AlAsO4 (I41/amd)

This crystal was built from InAsO4 (I41/amd) by replacing In by Al.

Method
We optimised the atoms and lattice with plane-wave r2SCAN in our DFT code, keeping the symmetry. We then ran the hybrid HSE06 (our DFT code) on the result. For comparison we relaxed it with PBEsol (our DFT code).

Computing times, on virtual CPUs of a shared AMD EPYC server
Method | k-points | One run
r2SCAN (our DFT code) | 5×5×5 | 21 s on 1 CPU
PBEsol (our DFT code) | 5×5×5 | 18 s on 1 CPU
r2SCAN+D4 (our DFT code) | 5×5×5 | 51 s on 1 CPU
MS0 (VASP) | 5×5×5 | not given
DD-RSH-CAM (VASP) | 3×3×3 | not given
HSE06 (our DFT code) | 3×3×3 | 46 s on 1 CPU
RPA@r2SCAN (VASP) | n/a | not given
HSE06+BSE (VASP) | 5×5×5 | not given
One run is the wall time to compute the 12-atom cell from scratch, at fixed geometry with those k-points, plus any analysis of its bands, orbitals and charges, which differs between methods. One run of DD-RSH-CAM (VASP) leaves out the run for its permittivity. Semilocal runs correct the energies, forces and stresses of HSE06 (our DFT code) for a coarse k-mesh, and a single run's time leaves them out. The time of a method with +BSE in its name includes its semilocal bands and screening, but not the run whose gap it borrows. The RPA's time for a cell covers about twenty starts of its program, on the primitive cell and several k-meshes, which count as one run.

A machine-learned potential finds that this structure, once disturbed, distorts and gains at least 30 meV per atom. The HSE06 k-mesh is coarse, which can put its gap about 0.05 eV off.

Structure
The crystal is tetragonal, I41/amd (No. 141, origin choice 1), with a = 6.156 Å, c = 6.212 Å. Its sites are O 16h (0.298, 0, 0.067); As 4b (0, 0, 1/2); Al 4a (0, 0, 0). Al has 8 O at 1.88 to 2.33 Å; As has 4 O at 1.68 Å.

Properties
Property | r2SCAN | HSE06 | PBEsol
Band gap (eV) | 3.74 | 4.95 | 2.81
Formation energy (eV/atom) | −1.953 | n/a | −1.831
Volume per atom (Å³) | 9.81 | n/a | 9.87
Harmonic-mean electron mass (m_e) | 0.352 | 0.347 | 0.321
Long-wavelength refractive index | 1.86 | n/a | 1.96
Highest TO phonon at Γ (cm⁻¹) | 954 | n/a | 915

In r2SCAN the gap is direct; the valence edge is mainly O p; the conduction edge is mainly As s, O s and Al s. The hybrid DD-RSH-CAM in the program VASP disagrees on the band gap, giving 6.90 eV. Excitons were added by the Bethe-Salpeter equation (HSE06+BSE, in VASP), on r2SCAN bands moved rigidly to the gap of HSE06. The equation's k-mesh and limited bands can put its refractive index 5% off, or 10% near the absorption edge. HSE06's gap is often 1 to 3 eV too narrow in a wide-gap crystal, and about 1 eV in a thin film, which puts the excitons too low by as much, and an index up to 15% too high. In HSE06+BSE, the mean refractive index at 589 nm is 1.91.

Experiment
A sample of this composition has been made, with a cell that fits P3121 (“The crystal structure of AlAsO4 at high pressure”, 1991).

Stability
At 0 K, r2SCAN finds it unstable, with imaginary vibration at the zone centre (down to 185i cm⁻¹). The RPA's numerical error is about 5 meV per atom in a crystal with a clear gap and 15 in one without, or at times three times that, so it doesn't resolve smaller differences. In RPA@r2SCAN (VASP), at the r2SCAN geometry, this crystal's formation energy from the elements is −2.082 eV/atom.